Relaxed structures: TaVCo

In TaVCo, a fraction x of the Co atoms was replaced by Fe. Every composition used one cell of 24 atoms with 8 of these sites, and the atoms and the lattice relaxed.

TaVCo (P4/nbm), relaxed in HSE06:
{"group": "P4/nbm", "origin": 2, "cell": {"a": 5.841, "c": 9.711}, "sites": [["Co", "2a", 0.25, 0.25, 0], ["Co", "2b", 0.25, 0.25, 0.5], ["Co", "4g", 0.25, 0.25, 0.2393], ["Ta", "8m", 0.0848, 0.5848, 0.364], ["V", "8m", 0.0967, 0.5967, 0.886]]}

TaVCo (P4/nbm), relaxed in HSE12:
{"group": "P4/nbm", "origin": 2, "cell": {"a": 5.827, "c": 9.72}, "sites": [["Co", "2a", 0.25, 0.25, 0], ["Co", "2b", 0.25, 0.25, 0.5], ["Co", "4g", 0.25, 0.25, 0.2395], ["Ta", "8m", 0.0843, 0.5843, 0.3636], ["V", "8m", 0.0968, 0.5968, 0.8862]]}

Ta4V4FeCo3 (P422), relaxed in PBEsol:
{"group": "P422", "cell": {"a": 5.859, "c": 9.617}, "sites": [["Co", "1a", 0, 0, 0], ["Co", "1d", 0.5, 0.5, 0.5], ["Co", "2g", 0, 0, 0.2375], ["Co", "2h", 0.5, 0.5, 0.2389], ["Fe", "1b", 0, 0, 0.5], ["Fe", "1c", 0.5, 0.5, 0], ["Ta", "8p", 0.1644, 0.3342, 0.3646], ["V", "8p", 0.1554, 0.3455, 0.8864]]}

Ta4V4FeCo3 (P422), relaxed in r2SCAN+rVV10:
{"group": "P422", "cell": {"a": 5.863, "c": 9.677}, "sites": [["Co", "1a", 0, 0, 0], ["Co", "1d", 0.5, 0.5, 0.5], ["Co", "2g", 0, 0, 0.2373], ["Co", "2h", 0.5, 0.5, 0.2393], ["Fe", "1b", 0, 0, 0.5], ["Fe", "1c", 0.5, 0.5, 0], ["Ta", "8p", 0.1646, 0.3337, 0.3649], ["V", "8p", 0.1558, 0.3456, 0.8859]]}

Ta4V4FeCo3 (P422), relaxed in HSE06:
{"group": "P422", "cell": {"a": 5.824, "c": 9.784}, "sites": [["Co", "1a", 0, 0, 0], ["Co", "1d", 0.5, 0.5, 0.5], ["Co", "2g", 0, 0, 0.2375], ["Co", "2h", 0.5, 0.5, 0.2404], ["Fe", "1b", 0, 0, 0.5], ["Fe", "1c", 0.5, 0.5, 0], ["Ta", "8p", 0.1652, 0.3319, 0.3639], ["V", "8p", 0.1557, 0.3476, 0.8864]]}

Ta8V8Fe5Co3 (P422), relaxed in PBEsol:
{"group": "P422", "cell": {"a": 5.831, "c": 9.75}, "sites": [["Co", "1a", 0, 0, 0], ["Co", "2h", 0.5, 0.5, 0.2366], ["Fe", "1b", 0, 0, 0.5], ["Fe", "1c", 0.5, 0.5, 0], ["Fe", "1d", 0.5, 0.5, 0.5], ["Fe", "2g", 0, 0, 0.2354], ["Ta", "8p", 0.1671, 0.3323, 0.3647], ["V", "8p", 0.1552, 0.3437, 0.8863]]}

Ta8V8Fe5Co3 (P422), relaxed in r2SCAN+rVV10:
{"group": "P422", "cell": {"a": 5.831, "c": 9.828}, "sites": [["Co", "1a", 0, 0, 0], ["Co", "2h", 0.5, 0.5, 0.237], ["Fe", "1b", 0, 0, 0.5], ["Fe", "1c", 0.5, 0.5, 0], ["Fe", "1d", 0.5, 0.5, 0.5], ["Fe", "2g", 0, 0, 0.2353], ["Ta", "8p", 0.1678, 0.3314, 0.3648], ["V", "8p", 0.1554, 0.3434, 0.8859]]}

Ta8V8Fe5Co3 (P422), relaxed in HSE06:
{"group": "P422", "cell": {"a": 5.792, "c": 9.96}, "sites": [["Co", "1a", 0, 0, 0], ["Co", "2h", 0.5, 0.5, 0.2378], ["Fe", "1b", 0, 0, 0.5], ["Fe", "1c", 0.5, 0.5, 0], ["Fe", "1d", 0.5, 0.5, 0.5], ["Fe", "2g", 0, 0, 0.2358], ["Ta", "8p", 0.1711, 0.327, 0.3628], ["V", "8p", 0.1547, 0.3443, 0.8877]]}

Ta8V8Fe5Co3 (P422), relaxed in HSE12:
{"group": "P422", "cell": {"a": 5.778, "c": 10.012}, "sites": [["Co", "1a", 0, 0, 0], ["Co", "2h", 0.5, 0.5, 0.2386], ["Fe", "1b", 0, 0, 0.5], ["Fe", "1c", 0.5, 0.5, 0], ["Fe", "1d", 0.5, 0.5, 0.5], ["Fe", "2g", 0, 0, 0.236], ["Ta", "8p", 0.1734, 0.3244, 0.3618], ["V", "8p", 0.1537, 0.3443, 0.888]]}

Ta4V4Fe3Co (P4/nbm), relaxed in PBEsol:
{"group": "P4/nbm", "origin": 2, "cell": {"a": 5.821, "c": 9.796}, "sites": [["Co", "2a", 0.25, 0.25, 0], ["Fe", "2b", 0.25, 0.25, 0.5], ["Fe", "4g", 0.25, 0.25, 0.2351], ["Ta", "8m", 0.0814, 0.5814, 0.3642], ["V", "8m", 0.0941, 0.5941, 0.886]]}

Ta4V4Fe3Co (P4/nbm), relaxed in r2SCAN+rVV10:
{"group": "P4/nbm", "origin": 2, "cell": {"a": 5.82, "c": 9.883}, "sites": [["Co", "2a", 0.25, 0.25, 0], ["Fe", "2b", 0.25, 0.25, 0.5], ["Fe", "4g", 0.25, 0.25, 0.2352], ["Ta", "8m", 0.0803, 0.5803, 0.3642], ["V", "8m", 0.0936, 0.5936, 0.8857]]}

TaVFe (P4/nbm), relaxed in PBEsol:
{"group": "P4/nbm", "origin": 2, "cell": {"a": 5.831, "c": 9.779}, "sites": [["Fe", "2a", 0.25, 0.25, 0], ["Fe", "2b", 0.25, 0.25, 0.5], ["Fe", "4g", 0.25, 0.25, 0.2353], ["Ta", "8m", 0.0822, 0.5822, 0.365], ["V", "8m", 0.0934, 0.5934, 0.8857]]}

TaVFe (P4/nbm), relaxed in r2SCAN+rVV10:
{"group": "P4/nbm", "origin": 2, "cell": {"a": 5.824, "c": 9.894}, "sites": [["Fe", "2a", 0.25, 0.25, 0], ["Fe", "2b", 0.25, 0.25, 0.5], ["Fe", "4g", 0.25, 0.25, 0.236], ["Ta", "8m", 0.0809, 0.5809, 0.365], ["V", "8m", 0.092, 0.592, 0.8854]]}

TaVFe (P4/nbm), relaxed in HSE06:
{"group": "P4/nbm", "origin": 2, "cell": {"a": 5.767, "c": 10.138}, "sites": [["Fe", "2a", 0.25, 0.25, 0], ["Fe", "2b", 0.25, 0.25, 0.5], ["Fe", "4g", 0.25, 0.25, 0.2383], ["Ta", "8m", 0.0745, 0.5745, 0.3626], ["V", "8m", 0.0907, 0.5907, 0.8877]]}

TaVFe (P4/nbm), relaxed in HSE12:
{"group": "P4/nbm", "origin": 2, "cell": {"a": 5.755, "c": 10.215}, "sites": [["Fe", "2a", 0.25, 0.25, 0], ["Fe", "2b", 0.25, 0.25, 0.5], ["Fe", "4g", 0.25, 0.25, 0.2392], ["Ta", "8m", 0.0713, 0.5713, 0.3627], ["V", "8m", 0.0907, 0.5907, 0.8881]]}
